Orthorhombic BaC8 from first principles

BaC8 was built from KC8 (Fddd) by replacing K by Ba.

Method
We optimised the atoms and lattice with plane-wave PBE in VASP, keeping the symmetry. For comparison we relaxed it with the machine-learned potential PET-OMAD-S.

Computing times, on virtual CPUs of a shared server
Method | k-points | One run
PBE (VASP) | 8×8×8 | not given
r2SCAN (GPAW) | 8×8×8 | 36 min on 8 CPUs
PET-OMAD-S | n/a | under 1 s on 1 CPU
One run is the wall time to compute the 18-atom cell from scratch, at fixed geometry with those k-points, plus any analysis of its bands, orbitals and charges, which differs between methods.

The density of states is a broadened average over interpolated bands, and can be 20% or more from the value at the Fermi level itself. The formation energy's elemental references include diamond-cubic C.

Structure
The crystal is orthorhombic, Fddd (No. 70, origin choice 1), with a = 4.993 Å, b = 8.652 Å, c = 20.751 Å. Its sites are C 32h (0.000, 0.333, 0.1250), 32h (0.000, 0.167, 0.1227); Ba 8b (0, 0, 1/2).

Stability
At 0 K, PET-OMAD-S finds it unstable, with imaginary vibration at the zone centre (down to 215i cm⁻¹).

Properties
Formation energy (eV/atom): PBE gives −0.198, PET-OMAD-S gives −0.128
Volume per atom (Å³): PBE gives 12.45, PET-OMAD-S gives 12.43
Density of states within 0.4 eV of E_F (states/eV per atom): PBE gives 0.19

It has no band gap in PBE, and the states at the Fermi level are mainly C p.